Crystal record: CaCuMnGe2 (I-4m2)

This crystal was derived from CaCoMnGe2 (I-4m2) by replacing Co by Cu.

How was it computed?
The geometry is from r2SCAN (our DFT code, 500 eV cutoff) under symmetry constraints. Values from the hybrid HSE06 (our DFT code) and PBEsol (our DFT code) follow a separate relaxation.

Computing times, on virtual CPUs of a shared AMD EPYC server
Method | k-points | One run
r2SCAN (our DFT code) | 10×10×10 | 2.1 min on 1 CPU
PBEsol (our DFT code) | 10×10×10 | 74 s on 1 CPU
mBEEF (VASP) | 10×10×10 | not given
LAK (VASP) | 10×10×10 | not given
HSE06 (our DFT code) | 8×8×8 | 96 s on 8 CPUs
PBEsol+DMFT (w2dynamics) | 12×12×12 | not given
One run is the wall time to compute the 5-atom cell from scratch, at fixed geometry with those k-points, plus any analysis of its bands, orbitals and charges, which differs between methods. DMFT's k-points and times are for primitive cells, which can have fewer atoms, and one run covers its bands and all the iterations of its loop.

r2SCAN tends to overstate a metal's moments. The formation energy's elemental references include antiferromagnetic fcc Mn. HSE06 tends to make a metal's bands too wide and its moments too large, so a GGA is often nearer to measurement. The density of states is a broadened average over interpolated bands, and can be 20% or more from the value at the Fermi level itself. Bulk CaCuMnGe2 was computed with parallel spins. At its relaxed geometry under PBEsol, the lower of two antiparallel starts ends within 15 meV per magnetic atom, so the true order is left open. That test may not hold for r2SCAN, which finds much larger moments.

What does the calculation predict?
Property | r2SCAN | HSE06 | PBEsol
Formation energy (eV/atom) | −0.457 | −0.408 | −0.352
Spin moment per atom (μB) | 0.79 | 0.83 | 0.60
Volume per atom (Å³) | 18.16 | 18.83 | 17.20
Bulk modulus (GPa) | n/a | n/a | 81
Density of states at E_F (states/eV per atom) | 0.27 | 0.21 | 0.56

It has no band gap in r2SCAN. It has none in HSE06 either. Dynamical mean-field theory (PBEsol+DMFT in w2dynamics; U = 6 eV and J = 0.76 eV on Mn d) describes the paramagnet at 600 K. Such results depend on U and J. The paramagnet is a bad metal, in which d electrons of Mn scatter too strongly to form quasiparticles, so it has no mass enhancement. It has unscreened d moments of up to 3.2 μB.

What is known of its stability?
At 0 K, r2SCAN finds no imaginary vibration at the zone centre.

Where are the atoms?
The crystal is tetragonal (I-4m2). Its primitive cell in JSON:
{"lattice_angstrom": [[0.0, -4.1535, 0.0], [-4.1535, 0.0, 0.0], [2.0767, -2.0767, -5.2647]], "species": ["Ca", "Mn", "Cu", "Ge", "Ge"], "fractional": [[0.0, 0.0, 0.0], [0.25, 0.25, 0.5], [0.75, 0.75, 0.5], [0.3811, 0.6189, 0.2377], [0.6189, 0.3811, 0.7623]]}